Computed properties of PbHg2ZnSe4 (Pm)

PbHg2ZnSe4 was built from PbCd2ZnSe4 (Pm; itself made from CdSe by substitution) by replacing Cd by Hg.

The geometry is from HSE06 (our DFT code, 420 eV cutoff) under symmetry constraints. Values from r2SCAN (our DFT code) and the machine-learned potential PET-MAD-S 1.6 follow a separate relaxation.

Computing times, on virtual CPUs of a shared AMD EPYC server
Method | k-points | One run
HSE06 (our DFT code) | 3×4×3 | 73 s on 2 CPUs
r2SCAN (our DFT code) | 4×6×4 | 1.7 min on 1 CPU
SCAN (GPAW) | 4×6×4 | not given
B1WC (VASP) | 2×3×2 | not given
PET-MAD-S 1.6 | n/a | under 1 s on 1 CPU
One run is the wall time to compute the 8-atom cell from scratch, at fixed geometry with those k-points, plus any analysis of its bands, orbitals and charges, which differs between methods. Semilocal runs correct the energies, forces and stresses of HSE06 (our DFT code) for a coarse k-mesh, and a single run's time leaves them out.

Spin-orbit coupling is left out of the properties listed below, though the crystal holds Hg and Pb. The HSE06 k-mesh is coarse, which can put its gap about 0.05 eV off.

The crystal is monoclinic, Pm (No. 6), with a = 7.399 Å, b = 4.272 Å, c = 7.456 Å, β = 96.0°. Its sites are Zn 1a (0.984, 0, 0.156); Se 1b (0.863, 1/2, 0.294), 1a (0.317, 0, 0.208), 1a (0.915, 0, 0.819), 1b (0.382, 1/2, 0.662); Hg 1b (0.505, 1/2, 0.332), 1b (0.017, 1/2, 0.645); Pb 1a (0.522, 0, 0.884). Zn has 4 Se at 2.46 to 2.57 Å; Hg has 4 Se at 2.65 to 2.74 Å; Pb has 4 Se at 2.83 to 3.00 Å.

At 0 K, HSE06 finds no imaginary vibration at the zone centre, though PBEsol in our DFT code finds a vibration that is very soft or unstable.

Property | HSE06 | r2SCAN | PET-MAD-S 1.6
Band gap (eV) | 0.92 | 0.80 | n/a
Formation energy (eV/atom) | −0.421 | −0.401 | −0.416
Volume per atom (Å³) | 29.30 | 28.72 | 28.72
Bulk modulus (GPa) | n/a | n/a | 36
Harmonic-mean electron mass (m_e) | n/a | 0.367 | n/a
Highest TO phonon at Γ (cm⁻¹) | 202 | 206 | 202

In HSE06 the gap is indirect. BEEF-vdW typically makes a semiconductor's gap 0.9 eV too narrow. BEEF-vdW in the program VASP disagrees on the band gap, giving 0.23 eV. PBEsol+D3(BJ) in the program GPAW disagrees on the band gap, giving 0.27 eV.